Relaxed structures: BaFCl

In BaFCl, one Cl atom in 8 was replaced by S, Br or Te. All runs used one cell of 24 atoms, in which the atoms and the lattice relaxed.

S substituting for Cl in BaFCl (P4/nmm), 1 in 8, spin-polarized, relaxed in PBE (Quantum ESPRESSO):
{"group": "I4mm", "cell": {"a": 8.884, "c": 14.793}, "sites": [["Ba", "2a", 0, 0, 0.0972], ["Ba", "2a", 0, 0, 0.6038], ["Ba", "4b", 0, 0.5, 0.102], ["Ba", "8c", 0.2498, 0.2498, 0.3965], ["Cl", "2a", 0, 0, 0.8226], ["Cl", "4b", 0, 0.5, 0.3229], ["Cl", "8c", 0.2472, 0.2472, 0.1766], ["F", "8d", 0, 0.2485, 0.5012], ["F", "8d", 0, 0.2505, 0.9992], ["S", "2a", 0, 0, 0.3324]]}

Br substituting for Cl in BaFCl (P4/nmm), 1 in 8, relaxed in PBE (Quantum ESPRESSO):
{"group": "I4mm", "cell": {"a": 8.918, "c": 14.76}, "sites": [["Ba", "2a", 0, 0, 0.0989], ["Ba", "2a", 0, 0, 0.6014], ["Ba", "4b", 0, 0.5, 0.1031], ["Ba", "8c", 0.2484, 0.2484, 0.8985], ["Br", "2a", 0, 0, 0.3215], ["Cl", "2a", 0, 0, 0.8243], ["Cl", "4b", 0, 0.5, 0.3238], ["Cl", "8c", 0.2489, 0.2489, 0.6762], ["F", "8d", 0, 0.2502, 0.0002], ["F", "8d", 0, 0.2511, 0.5001]]}

Te substituting for Cl in BaFCl (P4/nmm), 1 in 8, spin-polarized, relaxed in PBE (Quantum ESPRESSO):
{"group": "I4mm", "cell": {"a": 8.977, "c": 14.898}, "sites": [["Ba", "2a", 0, 0, 0.0925], ["Ba", "2a", 0, 0, 0.6016], ["Ba", "4b", 0, 0.5, 0.1031], ["Ba", "8c", 0.2453, 0.2453, 0.899], ["Cl", "2a", 0, 0, 0.825], ["Cl", "4b", 0, 0.5, 0.3242], ["Cl", "8c", 0.2491, 0.2491, 0.6751], ["F", "8d", 0, 0.25, 0.5007], ["F", "8d", 0, 0.2504, 0.0008], ["Te", "2a", 0, 0, 0.3242]]}
